Relaxed structures: CoNi2Si6

In CoNi2Si6, every Si atom was replaced by Ge or Sn. Each began in the structure of CoNi2Si6, and the atoms and the lattice relaxed within its symmetry.

CoNi2Ge6 (Immm), held on the lattice of CoNi2Si6, relaxed in PBEsol (VASP):
{"group": "Immm", "cell": {"a": 3.784, "b": 5.333, "c": 11.352}, "sites": [["Co", "2a", 0, 0, 0], ["Ge", "4h", 0, 0.2511, 0.5], ["Ge", "8l", 0, 0.2497, 0.1656], ["Ni", "4i", 0, 0, 0.3325]]}
